Relaxed structures: TiNb3CN3

Biaxial strain was applied to TiNb3CN3 in the (0001) plane. Positive strain is tensile. The atoms and the rest of the lattice relaxed, so that the only stress is the imposed one.

TiNb3CN3 (P3m1), unstable to distortion according to a learned potential, relaxed in PBEsol (VASP):
{"group": "P3m1", "cell": {"a": 3.023, "c": 10.621}, "sites": [["C", "1a", 0, 0, 0.0082], ["N", "1a", 0, 0, 0.4974], ["N", "1b", "1/3", "2/3", 0.7496], ["N", "1c", "2/3", "1/3", 0.2476], ["Nb", "1b", "1/3", "2/3", 0.3744], ["Nb", "1c", "2/3", "1/3", 0.6196], ["Nb", "1c", "2/3", "1/3", 0.8876], ["Ti", "1b", "1/3", "2/3", 0.1157]]}

TiNb3CN3 (P3m1), unstable to distortion according to a learned potential, relaxed in OFR2 (VASP):
{"group": "P3m1", "cell": {"a": 3.034, "c": 10.665}, "sites": [["C", "1a", 0, 0, 0.0085], ["N", "1a", 0, 0, 0.4973], ["N", "1b", "1/3", "2/3", 0.7498], ["N", "1c", "2/3", "1/3", 0.247], ["Nb", "1b", "1/3", "2/3", 0.3737], ["Nb", "1c", "2/3", "1/3", 0.6203], ["Nb", "1c", "2/3", "1/3", 0.8874], ["Ti", "1b", "1/3", "2/3", 0.1159]]}

TiNb3CN3 (P3m1), -0.8% biaxial strain in the (0001) plane, relaxed in r2SCAN (VASP):
{"group": "P3m1", "cell": {"a": 3.027, "c": 10.75}, "sites": [["C", "1a", 0, 0, 0.0084], ["N", "1a", 0, 0, 0.4973], ["N", "1b", "1/3", "2/3", 0.7503], ["N", "1c", "2/3", "1/3", 0.2466], ["Nb", "1b", "1/3", "2/3", 0.3726], ["Nb", "1c", "2/3", "1/3", 0.6213], ["Nb", "1c", "2/3", "1/3", 0.8879], ["Ti", "1b", "1/3", "2/3", 0.1155]]}

TiNb3CN3 (P3m1), -0.8% biaxial strain in the (0001) plane, relaxed in PBEsol (VASP):
{"group": "P3m1", "cell": {"a": 2.998, "c": 10.713}, "sites": [["C", "1a", 0, 0, 0.0084], ["N", "1a", 0, 0, 0.4974], ["N", "1b", "1/3", "2/3", 0.7508], ["N", "1c", "2/3", "1/3", 0.2459], ["Nb", "1b", "1/3", "2/3", 0.3727], ["Nb", "1c", "2/3", "1/3", 0.6211], ["Nb", "1c", "2/3", "1/3", 0.8879], ["Ti", "1b", "1/3", "2/3", 0.1157]]}

TiNb3CN3 (P3m1), -0.8% biaxial strain in the (0001) plane, relaxed in OFR2 (VASP):
{"group": "P3m1", "cell": {"a": 3.01, "c": 10.757}, "sites": [["C", "1a", 0, 0, 0.0088], ["N", "1a", 0, 0, 0.4974], ["N", "1b", "1/3", "2/3", 0.751], ["N", "1c", "2/3", "1/3", 0.2454], ["Nb", "1b", "1/3", "2/3", 0.3722], ["Nb", "1c", "2/3", "1/3", 0.6216], ["Nb", "1c", "2/3", "1/3", 0.8878], ["Ti", "1b", "1/3", "2/3", 0.1159]]}

TiNb3CN3 (P3m1), +0.8% biaxial strain in the (0001) plane, relaxed in r2SCAN (VASP):
{"group": "P3m1", "cell": {"a": 3.076, "c": 10.55}, "sites": [["C", "1a", 0, 0, 0.0077], ["N", "1a", 0, 0, 0.4975], ["N", "1b", "1/3", "2/3", 0.7474], ["N", "1c", "2/3", "1/3", 0.2503], ["Nb", "1b", "1/3", "2/3", 0.3767], ["Nb", "1c", "2/3", "1/3", 0.6178], ["Nb", "1c", "2/3", "1/3", 0.887], ["Ti", "1b", "1/3", "2/3", 0.1157]]}

TiNb3CN3 (P3m1), +0.8% biaxial strain in the (0001) plane, relaxed in PBEsol (VASP):
{"group": "P3m1", "cell": {"a": 3.047, "c": 10.528}, "sites": [["C", "1a", 0, 0, 0.0079], ["N", "1a", 0, 0, 0.4975], ["N", "1b", "1/3", "2/3", 0.7483], ["N", "1c", "2/3", "1/3", 0.2492], ["Nb", "1b", "1/3", "2/3", 0.3762], ["Nb", "1c", "2/3", "1/3", 0.6179], ["Nb", "1c", "2/3", "1/3", 0.8872], ["Ti", "1b", "1/3", "2/3", 0.1157]]}

TiNb3CN3 (P3m1), +0.8% biaxial strain in the (0001) plane, relaxed in OFR2 (VASP):
{"group": "P3m1", "cell": {"a": 3.059, "c": 10.565}, "sites": [["C", "1a", 0, 0, 0.0082], ["N", "1a", 0, 0, 0.4974], ["N", "1b", "1/3", "2/3", 0.7484], ["N", "1c", "2/3", "1/3", 0.2489], ["Nb", "1b", "1/3", "2/3", 0.3758], ["Nb", "1c", "2/3", "1/3", 0.6185], ["Nb", "1c", "2/3", "1/3", 0.8869], ["Ti", "1b", "1/3", "2/3", 0.116]]}

TiNb3CN3 (P3m1), +1.6% biaxial strain in the (0001) plane, relaxed in r2SCAN (VASP):
{"group": "P3m1", "cell": {"a": 3.1, "c": 10.454}, "sites": [["C", "1a", 0, 0, 0.0073], ["N", "1a", 0, 0, 0.4977], ["N", "1b", "1/3", "2/3", 0.7462], ["N", "1c", "2/3", "1/3", 0.252], ["Nb", "1b", "1/3", "2/3", 0.3789], ["Nb", "1c", "2/3", "1/3", 0.6157], ["Nb", "1c", "2/3", "1/3", 0.8866], ["Ti", "1b", "1/3", "2/3", 0.1156]]}

TiNb3CN3 (P3m1), +1.6% biaxial strain in the (0001) plane, relaxed in PBEsol (VASP):
{"group": "P3m1", "cell": {"a": 3.071, "c": 10.431}, "sites": [["C", "1a", 0, 0, 0.0076], ["N", "1a", 0, 0, 0.4976], ["N", "1b", "1/3", "2/3", 0.7471], ["N", "1c", "2/3", "1/3", 0.2509], ["Nb", "1b", "1/3", "2/3", 0.3783], ["Nb", "1c", "2/3", "1/3", 0.6159], ["Nb", "1c", "2/3", "1/3", 0.8867], ["Ti", "1b", "1/3", "2/3", 0.1157]]}

TiNb3CN3 (P3m1), +1.6% biaxial strain in the (0001) plane, relaxed in OFR2 (VASP):
{"group": "P3m1", "cell": {"a": 3.083, "c": 10.459}, "sites": [["C", "1a", 0, 0, 0.0079], ["N", "1a", 0, 0, 0.4976], ["N", "1b", "1/3", "2/3", 0.747], ["N", "1c", "2/3", "1/3", 0.2507], ["Nb", "1b", "1/3", "2/3", 0.3782], ["Nb", "1c", "2/3", "1/3", 0.6162], ["Nb", "1c", "2/3", "1/3", 0.8863], ["Ti", "1b", "1/3", "2/3", 0.1161]]}

TiNb3CN3 (P3m1), +1.6% biaxial strain in the (0001) plane, other dimensions held, relaxed in r2SCAN (VASP):
{"group": "P3m1", "cell": {"a": 3.1, "c": 10.654}, "sites": [["C", "1a", 0, 0, 0.0073], ["N", "1a", 0, 0, 0.4976], ["N", "1b", "1/3", "2/3", 0.747], ["N", "1c", "2/3", "1/3", 0.2512], ["Nb", "1b", "1/3", "2/3", 0.3766], ["Nb", "1c", "2/3", "1/3", 0.6179], ["Nb", "1c", "2/3", "1/3", 0.8871], ["Ti", "1b", "1/3", "2/3", 0.1151]]}

TiNb3CN3 (P3m1), +1.6% biaxial strain in the (0001) plane, other dimensions held, relaxed in PBEsol (VASP):
{"group": "P3m1", "cell": {"a": 3.071, "c": 10.622}, "sites": [["C", "1a", 0, 0, 0.0075], ["N", "1a", 0, 0, 0.4976], ["N", "1b", "1/3", "2/3", 0.7479], ["N", "1c", "2/3", "1/3", 0.2502], ["Nb", "1b", "1/3", "2/3", 0.3764], ["Nb", "1c", "2/3", "1/3", 0.6179], ["Nb", "1c", "2/3", "1/3", 0.8872], ["Ti", "1b", "1/3", "2/3", 0.1152]]}

TiNb3CN3 (P3m1), +1.6% biaxial strain in the (0001) plane, other dimensions held, relaxed in OFR2 (VASP):
{"group": "P3m1", "cell": {"a": 3.083, "c": 10.665}, "sites": [["C", "1a", 0, 0, 0.0078], ["N", "1a", 0, 0, 0.4975], ["N", "1b", "1/3", "2/3", 0.748], ["N", "1c", "2/3", "1/3", 0.2497], ["Nb", "1b", "1/3", "2/3", 0.3758], ["Nb", "1c", "2/3", "1/3", 0.6186], ["Nb", "1c", "2/3", "1/3", 0.8869], ["Ti", "1b", "1/3", "2/3", 0.1155]]}
